Relaxed structures: TaSiTe

In TaSiTe, one Te atom in 8 was replaced by Se, Br or I. All runs used one cell of 24 atoms, in which the atoms and the lattice relaxed.

TaSiTe (P4/nmm), relaxed in optB88-vdW (CP2K):
{"group": "P4/nmm", "origin": 2, "cell": {"a": 3.57, "c": 10.256}, "sites": [["Si", "2a", 0.25, 0.75, 0], ["Ta", "2c", 0.25, 0.25, 0.1905], ["Te", "2c", 0.25, 0.25, 0.6651]]}

Se substituting for Te in TaSiTe (P4/nmm), 1 in 8, relaxed in r2SCAN+rVV10 (our DFT code):
{"group": "I4mm", "cell": {"a": 7.008, "c": 20.176}, "sites": [["Se", "2a", 0, 0, 0.3415], ["Si", "8d", 0, 0.2498, 0.5003], ["Si", "8d", 0, 0.2505, 0.9987], ["Ta", "2a", 0, 0, 0.0958], ["Ta", "2a", 0, 0, 0.5969], ["Ta", "4b", 0, 0.5, 0.0962], ["Ta", "8c", 0.2446, 0.2446, 0.4025], ["Te", "2a", 0, 0, 0.8332], ["Te", "4b", 0, 0.5, 0.3297], ["Te", "8c", 0.2491, 0.2491, 0.1687]]}

Se substituting for Te in TaSiTe (P4/nmm), 1 in 8, relaxed in rVV10 (our DFT code):
{"group": "I4mm", "cell": {"a": 7.088, "c": 20.408}, "sites": [["Se", "2a", 0, 0, 0.3402], ["Si", "8d", 0, 0.2499, 0.5003], ["Si", "8d", 0, 0.2505, 0.9987], ["Ta", "2a", 0, 0, 0.0956], ["Ta", "2a", 0, 0, 0.5968], ["Ta", "4b", 0, 0.5, 0.0961], ["Ta", "8c", 0.2446, 0.2446, 0.4027], ["Te", "2a", 0, 0, 0.8321], ["Te", "4b", 0, 0.5, 0.3286], ["Te", "8c", 0.2491, 0.2491, 0.1698]]}

Se substituting for Te in TaSiTe (P4/nmm), 1 in 8, relaxed in optB88-vdW (CP2K):
{"group": "I4mm", "cell": {"a": 7.106, "c": 20.436}, "sites": [["Se", "2a", 0, 0, 0.3422], ["Si", "8d", 0, 0.2499, 0.5004], ["Si", "8d", 0, 0.2507, 0.9985], ["Ta", "2a", 0, 0, 0.0945], ["Ta", "2a", 0, 0, 0.596], ["Ta", "4b", 0, 0.5, 0.0952], ["Ta", "8c", 0.244, 0.244, 0.4036], ["Te", "2a", 0, 0, 0.8338], ["Te", "4b", 0, 0.5, 0.33], ["Te", "8c", 0.2491, 0.2491, 0.1683]]}

Br substituting for Te in TaSiTe (P4/nmm), 1 in 8, relaxed in r2SCAN+rVV10 (our DFT code):
{"group": "I4mm", "cell": {"a": 7.005, "c": 20.336}, "sites": [["Br", "2a", 0, 0, 0.3378], ["Si", "8d", 0, 0.249, 0], ["Si", "8d", 0, 0.2497, 0.4995], ["Ta", "2a", 0, 0, 0.0964], ["Ta", "2a", 0, 0, 0.5957], ["Ta", "4b", 0, 0.5, 0.0956], ["Ta", "8c", 0.2462, 0.2462, 0.9043], ["Te", "2a", 0, 0, 0.8293], ["Te", "4b", 0, 0.5, 0.3311], ["Te", "8c", 0.2499, 0.2499, 0.6679]]}

Br substituting for Te in TaSiTe (P4/nmm), 1 in 8, relaxed in rVV10 (our DFT code):
{"group": "I4mm", "cell": {"a": 7.085, "c": 20.56}, "sites": [["Br", "2a", 0, 0, 0.336], ["Si", "8d", 0, 0.2489, 0.0001], ["Si", "8d", 0, 0.2497, 0.4994], ["Ta", "2a", 0, 0, 0.0964], ["Ta", "2a", 0, 0, 0.5956], ["Ta", "4b", 0, 0.5, 0.0956], ["Ta", "8c", 0.2459, 0.2459, 0.9045], ["Te", "2a", 0, 0, 0.8279], ["Te", "4b", 0, 0.5, 0.3302], ["Te", "8c", 0.2498, 0.2498, 0.6691]]}

Br substituting for Te in TaSiTe (P4/nmm), 1 in 8, relaxed in optB88-vdW (CP2K):
{"group": "I4mm", "cell": {"a": 7.109, "c": 20.54}, "sites": [["Br", "2a", 0, 0, 0.3376], ["Si", "8d", 0, 0.2489, 0.0001], ["Si", "8d", 0, 0.2496, 0.4994], ["Ta", "2a", 0, 0, 0.0956], ["Ta", "2a", 0, 0, 0.5949], ["Ta", "4b", 0, 0.5, 0.0948], ["Ta", "8c", 0.2459, 0.2459, 0.9052], ["Te", "2a", 0, 0, 0.8293], ["Te", "4b", 0, 0.5, 0.3315], ["Te", "8c", 0.2499, 0.2499, 0.6678]]}

I substituting for Te in TaSiTe (P4/nmm), 1 in 8, relaxed in r2SCAN+rVV10 (our DFT code):
{"group": "I4mm", "cell": {"a": 7.029, "c": 20.411}, "sites": [["I", "2a", 0, 0, 0.3307], ["Si", "8d", 0, 0.2491, 0.0006], ["Si", "8d", 0, 0.2498, 0.4998], ["Ta", "2a", 0, 0, 0.0962], ["Ta", "2a", 0, 0, 0.5955], ["Ta", "4b", 0, 0.5, 0.0956], ["Ta", "8c", 0.2458, 0.2458, 0.905], ["Te", "2a", 0, 0, 0.8301], ["Te", "4b", 0, 0.5, 0.333], ["Te", "8c", 0.2496, 0.2496, 0.6672]]}

I substituting for Te in TaSiTe (P4/nmm), 1 in 8, relaxed in rVV10 (our DFT code):
{"group": "I4mm", "cell": {"a": 7.11, "c": 20.641}, "sites": [["I", "2a", 0, 0, 0.3293], ["Si", "8d", 0, 0.249, 0.0007], ["Si", "8d", 0, 0.2498, 0.4997], ["Ta", "2a", 0, 0, 0.0962], ["Ta", "2a", 0, 0, 0.5953], ["Ta", "4b", 0, 0.5, 0.0955], ["Ta", "8c", 0.2454, 0.2454, 0.9052], ["Te", "2a", 0, 0, 0.8288], ["Te", "4b", 0, 0.5, 0.332], ["Te", "8c", 0.2495, 0.2495, 0.6683]]}

I substituting for Te in TaSiTe (P4/nmm), 1 in 8, relaxed in optB88-vdW (CP2K):
{"group": "I4mm", "cell": {"a": 7.136, "c": 20.64}, "sites": [["I", "2a", 0, 0, 0.3305], ["Si", "8d", 0, 0.2489, 0.0007], ["Si", "8d", 0, 0.2497, 0.4996], ["Ta", "2a", 0, 0, 0.0955], ["Ta", "2a", 0, 0, 0.5945], ["Ta", "4b", 0, 0.5, 0.0947], ["Ta", "8c", 0.2449, 0.2449, 0.9061], ["Te", "2a", 0, 0, 0.83], ["Te", "4b", 0, 0.5, 0.3336], ["Te", "8c", 0.2495, 0.2495, 0.6668]]}
